Relaxed structures: In4GaAs4Sb

Films of In4GaAs4Sb with (100) faces were cut to different thicknesses. Each has the bulk's composition, and bare surfaces. Indices refer to the conventional cell of the ordered crystal (I-4m2). The in-plane lattice was held at the bulk's, and all atoms relaxed.

In4GaAs4Sb (I-4m2), relaxed in r2SCAN:
{"group": "I-4m2", "cell": {"a": 4.328, "c": 30.519}, "sites": [["As", "4e", 0, 0, 0.1072], ["As", "4e", 0, 0, 0.2928], ["Ga", "2c", 0, 0.5, 0.25], ["In", "4f", 0, 0.5, 0.0572], ["In", "4f", 0, 0.5, 0.6571], ["Sb", "2b", 0, 0, 0.5]]}

The (100) surface of In4GaAs4Sb (I-4m2), 4.3 Å film, relaxed in r2SCAN:
20
Lattice="4.3276 0 0 0 30.5226 0 0 0 15.1588" pbc="T T F"
Sb 2.164 0.223 5.78
As 2.164 18.45 6.237
As 2.164 12.476 6.327
As 2.164 24.565 6.305
As 2.164 6.464 6.514
In 0 1.391 7.067
In 0 19.611 7.163
In 0 25.653 7.303
Ga 0 7.406 7.398
In 0 13.483 7.435
In 2.164 28.744 7.724
Ga 2.164 22.667 7.761
In 2.164 10.391 7.856
In 2.164 4.35 7.996
In 2.164 16.652 8.092
As 0 21.726 8.645
As 0 27.737 8.832
As 0 3.189 8.921
As 0 9.303 8.854
Sb 0 15.484 9.379

The (100) surface of In4GaAs4Sb (I-4m2), 4.3 Å film, relaxed in PBEsol:
20
Lattice="4.3176 0 0 0 30.321 0 0 0 15.1588" pbc="T T F"
Sb 2.159 0.219 5.79
As 2.159 18.339 6.229
As 2.159 12.386 6.307
As 2.159 24.406 6.279
As 2.159 6.431 6.487
In 0 1.375 7.083
In 0 19.484 7.181
In 0 25.48 7.301
Ga 0 7.359 7.398
In 0 13.385 7.428
In 2.159 28.545 7.73
Ga 2.159 22.52 7.761
In 2.159 10.319 7.858
In 2.159 4.324 7.977
In 2.159 16.535 8.076
As 0 21.592 8.672
As 0 3.179 8.929
As 0 9.245 8.88
As 0 27.546 8.852
Sb 0 15.38 9.368

The (100) surface of In4GaAs4Sb (I-4m2), 6.5 Å film, relaxed in r2SCAN:
30
Lattice="4.3276 0 0 0 30.5226 0 0 0 17.3176" pbc="T T F"
Sb 2.164 30.465 6.065
As 2.164 11.927 6.248
As 2.164 6.269 6.305
As 2.164 18.503 6.254
As 2.164 24.227 6.384
In 0 13.289 6.834
In 0 1.46 6.866
In 0 19.844 6.877
In 0 25.604 6.914
Ga 0 7.379 6.959
As 0 3.394 8.659
In 2.164 4.973 8.659
As 0 9.154 8.659
In 2.164 10.736 8.659
Sb 0 15.465 8.659
In 2.164 17.29 8.659
As 0 21.806 8.659
Ga 2.164 23.19 8.659
As 0 27.598 8.659
In 2.164 29.192 8.659
Ga 0 7.379 10.359
In 0 19.844 10.441
In 0 25.604 10.404
In 0 1.46 10.452
In 0 13.289 10.484
As 2.164 24.227 10.934
As 2.164 6.269 11.013
As 2.164 11.927 11.069
As 2.164 18.503 11.064
Sb 2.164 30.465 11.252

The (100) surface of In4GaAs4Sb (I-4m2), 6.5 Å film, relaxed in PBEsol:
30
Lattice="4.3176 0 0 0 30.321 0 0 0 17.3176" pbc="T T F"
Sb 2.159 30.253 6.07
As 2.159 11.844 6.246
As 2.159 6.214 6.301
As 2.159 18.368 6.251
As 2.159 24.059 6.378
In 0 1.439 6.887
In 0 13.2 6.856
In 0 19.703 6.898
In 0 25.432 6.931
Ga 0 7.322 6.972
As 0 3.382 8.659
In 2.159 4.958 8.659
As 0 9.109 8.659
In 2.159 10.687 8.659
Sb 0 15.378 8.659
In 2.159 17.194 8.659
As 0 21.674 8.659
Ga 2.159 23.057 8.659
As 0 27.431 8.659
In 2.159 29.02 8.659
Ga 0 7.322 10.345
In 0 1.439 10.43
In 0 19.703 10.42
In 0 25.432 10.386
In 0 13.2 10.461
As 2.159 24.059 10.94
As 2.159 6.214 11.017
As 2.159 11.844 11.071
As 2.159 18.368 11.067
Sb 2.159 30.253 11.248

The (100) surface of In4GaAs4Sb (I-4m2), 8.6 Å film, relaxed in r2SCAN:
40
Lattice="4.3276 0 0 0 30.5226 0 0 0 19.4765" pbc="T T F"
Sb 2.164 0.015 6.055
As 2.164 18.542 6.108
As 2.164 11.851 6.192
As 2.164 6.317 6.381
As 2.164 24.199 6.382
In 0 13.175 6.861
In 0 19.789 6.91
In 0 1.407 7.086
Ga 0 7.361 7.147
In 0 25.501 7.08
In 2.164 17.139 8.352
Ga 2.164 23.031 8.544
In 2.164 29.055 8.481
In 2.164 4.869 8.609
In 2.164 10.66 8.56
Sb 0 15.376 8.589
As 0 21.701 8.685
As 0 27.516 8.735
As 0 3.334 8.842
As 0 9.128 8.826
As 2.164 18.595 10.635
As 2.164 12.255 10.742
As 2.164 24.389 10.651
As 2.164 6.44 10.792
Sb 2.164 0.115 10.887
Ga 0 7.769 10.932
In 0 20.13 10.867
In 0 25.921 10.916
In 0 13.794 10.996
In 0 1.878 11.125
Ga 2.164 22.622 12.329
In 2.164 10.239 12.396
In 2.164 16.669 12.39
In 2.164 4.528 12.566
In 2.164 28.437 12.616
As 0 8.937 13.094
As 0 21.578 13.095
As 0 27.112 13.285
As 0 3.281 13.369
Sb 0 15.276 13.421

The (100) surface of In4GaAs4Sb (I-4m2), 8.6 Å film, relaxed in PBEsol:
40
Lattice="4.3176 0 0 0 30.321 0 0 0 19.4765" pbc="T T F"
Sb 2.159 0.01 6.049
As 2.159 18.413 6.117
As 2.159 11.782 6.195
As 2.159 6.268 6.367
As 2.159 24.029 6.384
In 0 13.092 6.899
In 0 19.645 6.95
In 0 1.38 7.106
In 0 25.319 7.113
Ga 0 7.302 7.153
In 2.159 17.032 8.364
In 2.159 28.869 8.47
In 2.159 4.839 8.597
In 2.159 10.6 8.56
Sb 0 15.284 8.621
Ga 2.159 22.882 8.554
As 0 21.563 8.708
As 0 27.344 8.744
As 0 3.316 8.843
As 0 9.077 8.826
As 2.159 18.476 10.634
As 2.159 12.184 10.732
As 2.159 24.238 10.65
As 2.159 6.402 10.768
Sb 2.159 0.124 10.856
Ga 0 7.722 10.923
In 0 20 10.88
In 0 25.761 10.917
In 0 13.709 11.006
In 0 1.872 11.113
Ga 2.159 22.463 12.323
In 2.159 10.159 12.364
In 2.159 16.541 12.371
In 2.159 4.485 12.527
In 2.159 28.253 12.578
As 0 8.869 13.092
As 0 21.429 13.11
As 0 26.943 13.281
As 0 3.253 13.36
Sb 0 15.17 13.427
